Tetragonal InGa2AsBi2 from first principles

InGa2AsBi2 was derived from InGa2AsSb2 (I-4m2; itself made from GaSb by substitution) by replacing Sb by Bi.

How was it computed?
We optimised the atoms and lattice with plane-wave r2SCAN in VASP, keeping the symmetry. For comparison we relaxed it with PBEsol (VASP).

Computing times, on virtual CPUs of a shared Intel Xeon server
Method | k-points | One run
r2SCAN (VASP) | 8×8×8 | 4.8 min on 2 CPUs
PBEsol (VASP) | 8×8×8 | 2.9 min on 1 CPU
MS-B86bl (VASP) | 8×8×8 | 2.6 min on 4 CPUs
HSE06 (VASP) | 8×8×8 | 50 min on 16 CPUs
One run is the wall time to compute the 6-atom cell from scratch, at fixed geometry with those k-points, plus any analysis of its bands, orbitals and charges, which differs between methods. HSE06 (VASP) takes its exact exchange from every second k-point along each axis.

For the thermal conductivity, force constants were fitted to randomly displaced supercells, with k-meshes of their own, for the phonons' Boltzmann equation with three-phonon, four-phonon and isotope scattering. The crystal is perfect, ordered and at its 0 K volume, and conduction and scattering by electrons are left out. With r2SCAN or PBEsol, half of about 90 measured crystals came within a fifth and nine in ten within a factor of 2, not counting the softest and most anharmonic, for which no value is given. Where a gap was too narrow for Born charges, long-range dipole forces are left out, which in tests changed a value by up to about 10%. A random alloy can conduct several times less than an ordered one, and tens of times less if its masses differ widely. A learned potential lacks long-range dipole forces, and is typically 10 to 25% from DFT.

Where are the atoms?
The crystal is tetragonal (I-4m2). Its primitive cell in POSCAR format:
InGa2AsBi2
1.0
0 -4.4079 0
-4.4079 0 0
2.2039 -2.2039 -9.4859
Ga As In Bi
2 1 1 2
Direct
0.3195 0.6805 0.3611
0.6805 0.3195 0.6389
0.75 0.75 0.5
0 0 0
0.4037 0.0963 0.1926
0.0963 0.4037 0.8074

What does the calculation predict?
Property | r2SCAN | PBEsol
Formation energy (eV/atom) | −0.098 | 0.009
Volume per atom (Å³) | 30.72 | 30.39
Mean lattice thermal conductivity at 300 K (W/(m K)) | 4.0 | 2.5
Bulk modulus (GPa) | n/a | 45

It has no band gap in r2SCAN. It has none in HSE06 either.

What is known of its stability?
At 0 K, PBEsol finds no imaginary vibration at the zone centre.